Relaxed structures: Tl3AsSe3

One point defect at a time was put into Tl3AsSe3: Se-on-As antisite; Se vacancy; As-on-Tl antisite. The perfect cell has 28 atoms. Its lattice was held, and the atoms relaxed.

A neutral Se-on-As antisite in Tl3AsSe3 (R3m), 28-atom cell, spin-polarized, relaxed in r2SCAN:
{"group": "R3m", "cell": {"a": 10.076, "c": 28.806}, "sites": [["As", "3a", 0, 0, 0.4252], ["As", "3a", 0, 0, 0.6748], ["As", "3a", 0, 0, 0.925], ["Se", "3a", 0, 0, 0.1836], ["Se", "9b", 0.1992, 0.3984, 0.8755], ["Se", "9b", 0.2091, 0.4183, 0.377], ["Se", "9b", 0.2092, 0.4184, 0.6282], ["Se", "9b", 0.2093, 0.4187, 0.128], ["Tl", "9b", 0.2006, 0.4013, 0.9871], ["Tl", "9b", 0.2016, 0.4032, 0.2382], ["Tl", "9b", 0.2018, 0.4037, 0.7392], ["Tl", "9b", 0.2031, 0.4062, 0.4869]]}

A neutral Se-on-As antisite in Tl3AsSe3 (R3m), 28-atom cell, spin-polarized, relaxed in PBE:
{"group": "R3m", "cell": {"a": 10.236, "c": 29.109}, "sites": [["As", "3a", 0, 0, 0.075], ["As", "3a", 0, 0, 0.325], ["As", "3a", 0, 0, 0.5741], ["Se", "3a", 0, 0, 0.8157], ["Se", "9b", 0.066, 0.533, 0.4575], ["Se", "9b", 0.0855, 0.5428, 0.7055], ["Se", "9b", 0.0855, 0.5428, 0.9563], ["Se", "9b", 0.086, 0.543, 0.205], ["Tl", "9b", 0.0633, 0.5316, 0.3465], ["Tl", "9b", 0.0658, 0.5329, 0.0953], ["Tl", "9b", 0.0659, 0.5329, 0.5946], ["Tl", "9b", 0.0692, 0.5346, 0.8465]]}

A neutral Se vacancy in Tl3AsSe3 (R3m), 28-atom cell, relaxed in r2SCAN:
27
Lattice="5.0378 0 -8.7256 5.0378 0 8.7256 0 -9.6019 5.8171" pbc="T T T"
Tl 5.038 -2.042 -6.531
Se 3.167 -1.48 -4.043
Se 6.908 -1.48 -4.043
As 5.038 -0.316 -3.095
As 5.038 -7.418 -2.819
Tl 1.991 -1.974 -1.14
Tl 8.084 -1.974 -1.14
Tl 5.038 -4.26 -0.775
Se 5.038 -1.086 -0.811
Se 5.038 -8.363 -0.616
Tl 3.129 -6.71 1.676
Tl 6.947 -6.71 1.676
Se 3.187 -3.473 1.673
Se 6.889 -3.473 1.673
Tl 3.108 -0.005 1.935
Tl 6.968 -0.005 1.935
As 5.038 -2.726 3.029
Tl 2.368 -4.593 4.421
Tl 7.707 -4.593 4.421
Se 1.869 -8.487 4.828
Se 8.206 -8.487 4.828
Tl 5.038 -7.146 5.33
Se 3.215 -6.183 7.769
Se 6.86 -6.183 7.769
As 5.038 -5.013 8.783
Tl 5.038 -8.933 11.119
Se 5.038 -5.811 11.082

A neutral Se vacancy in Tl3AsSe3 (R3m), 28-atom cell, relaxed in PBE:
27
Lattice="5.1179 0 -8.8645 5.1179 0 8.8645 0 -9.7031 5.9096" pbc="T T T"
Tl 5.118 -2.061 -6.616
Se 3.216 -1.528 -4.118
Se 7.02 -1.528 -4.118
As 5.118 -0.353 -3.177
As 5.118 -7.506 -2.808
Tl 2.061 -1.974 -1.154
Tl 8.175 -1.974 -1.154
Se 5.118 -1.099 -0.854
Tl 5.118 -4.299 -0.773
Se 5.118 -8.463 -0.579
Tl 3.164 -6.766 1.66
Tl 7.072 -6.766 1.66
Se 3.241 -3.476 1.678
Se 6.994 -3.476 1.678
Tl 3.143 -0.032 1.984
Tl 7.093 -0.032 1.984
As 5.118 -2.735 3.043
Tl 2.422 -4.644 4.427
Tl 7.814 -4.644 4.427
Se 1.896 -8.568 4.959
Se 8.34 -8.568 4.959
Tl 5.118 -7.255 5.46
Se 3.278 -6.248 7.883
Se 6.957 -6.248 7.883
As 5.118 -5.065 8.915
Se 5.118 -5.86 11.247
Tl 5.118 -9.009 11.379

A neutral As-on-Tl antisite in Tl3AsSe3 (R3m), 28-atom cell, relaxed in r2SCAN:
28
Lattice="5.0378 0 -8.7256 5.0378 0 8.7256 0 -9.6019 5.8171" pbc="T T T"
Tl 4.873 -2.214 -6.619
Se 3.168 -1.442 -3.988
Se 6.955 -1.308 -3.912
As 4.941 -0.278 -2.964
As 5.35 -7.395 -2.728
As 7.66 -1.004 -1.394
Tl 1.742 -2.214 -1.196
Se 5.104 -8.618 -0.707
Se 5.128 -1.308 -0.747
Tl 5.078 -4.462 -0.642
Tl 7.026 -6.976 1.695
Tl 3.094 -6.59 1.786
Se 6.894 -3.789 1.804
Se 3.134 -3.482 1.809
As 5.101 -2.68 2.945
Tl 8.035 -4.645 4.639
Se 8.185 -8.353 4.726
Tl 1.983 -4.462 4.718
Se 1.94 -8.618 4.773
Se 5.009 -3.789 5.068
Tl 4.981 -6.976 5.238
Tl 3.13 -9.413 7.624
Se 3.168 -6.146 7.646
Se 6.953 -6.062 7.662
Tl 7.088 -9.218 7.771
As 5.027 -5.068 8.719
Se 5.074 -6.062 10.916
Tl 5.236 -9.218 10.978

A neutral As-on-Tl antisite in Tl3AsSe3 (R3m), 28-atom cell, relaxed in PBE:
28
Lattice="5.1179 0 -8.8645 5.1179 0 8.8645 0 -9.7031 5.9096" pbc="T T T"
Tl 4.94 -2.273 -6.686
Se 3.232 -1.445 -4.044
Se 7.079 -1.321 -3.953
As 5.04 -0.287 -3
As 5.461 -7.501 -2.757
As 7.753 -0.928 -1.433
Tl 1.797 -2.273 -1.244
Se 5.234 -1.321 -0.758
Se 5.193 -8.757 -0.724
Tl 5.162 -4.502 -0.614
Tl 7.162 -7.056 1.701
Tl 3.09 -6.628 1.784
Se 6.995 -3.842 1.839
Se 3.183 -3.489 1.838
As 5.188 -2.714 2.995
Tl 8.137 -4.684 4.698
Se 8.346 -8.351 4.818
Tl 2.049 -4.502 4.778
Se 1.97 -8.757 4.859
Se 5.09 -3.842 5.138
Tl 5.054 -7.056 5.352
Tl 3.157 -9.529 7.733
Se 3.187 -6.212 7.75
Se 7.03 -6.127 7.77
Tl 7.238 -9.314 7.885
As 5.078 -5.131 8.841
Se 5.126 -6.127 11.068
Tl 5.33 -9.314 11.191
